VNiAs (F-43m)

VNiAs was built from VNiSb (F-43m) by replacing Sb by As.

Structure relaxed by PBEsol in the program VASP. Relaxed separately: the machine-learned potential SevenNet-l3i5, r2SCAN (VASP) and PBE (GPAW).

Computing times, on virtual CPUs of a shared server
Method | k-points | One run
PBEsol (VASP) | 12×12×12 | not given
PBE (GPAW) | 12×12×12 | 88 s on 2 CPUs
r2SCAN (VASP) | 12×12×12 | not given
SevenNet-l3i5 | n/a | under 1 s on 1 CPU
One run is the wall time to compute the 3-atom cell from scratch, at fixed geometry with those k-points, plus any analysis of its bands, orbitals and charges, which differs between methods.

The density of states is a broadened average over interpolated bands, and can be 20% or more from the value at the Fermi level itself. The Fermi velocity is from interpolated bands, which at times puts it 10 to 20% too low. Bulk VNiAs was computed with parallel spins. At its relaxed geometry under PBEsol, the lower of two antiparallel starts ends about 120 meV per magnetic atom higher, and no other order was tried.

The crystal is cubic, F-43m (No. 216), with a = 5.541 Å. Its sites are V 4a (0, 0, 0); Ni 4c (1/4, 1/4, 1/4); As 4b (0, 0, 1/2).

At 0 K, PBEsol finds no imaginary vibration at the zone centre.

Formation energy (eV/atom): PBEsol gives −0.210, SevenNet-l3i5 gives −0.238, PBE gives −0.194
Spin moment per atom (μB): PBEsol gives 0.63, r2SCAN gives 0.67, PBE gives 0.65
Volume per atom (Å³): PBEsol gives 14.18, SevenNet-l3i5 gives 14.98, r2SCAN gives 14.54, PBE gives 14.84
Bulk modulus (GPa): PBEsol gives 158, SevenNet-l3i5 gives 117
Density of states at E_F (states/eV per atom): PBEsol gives 0.92, r2SCAN gives 0.72, PBE gives 0.94
Shear modulus (GPa): PBEsol gives 42, SevenNet-l3i5 gives 23
Debye temperature from elasticity (K): PBEsol gives 335, SevenNet-l3i5 gives 250
Highest phonon at Γ (cm⁻¹): PBEsol gives 253, SevenNet-l3i5 gives 212
Mean Fermi velocity (10⁵ m/s): PBEsol gives 1.5, r2SCAN gives 1.5, PBE gives 1.4

It has no band gap in PBEsol, and the states at the Fermi level are mainly V d.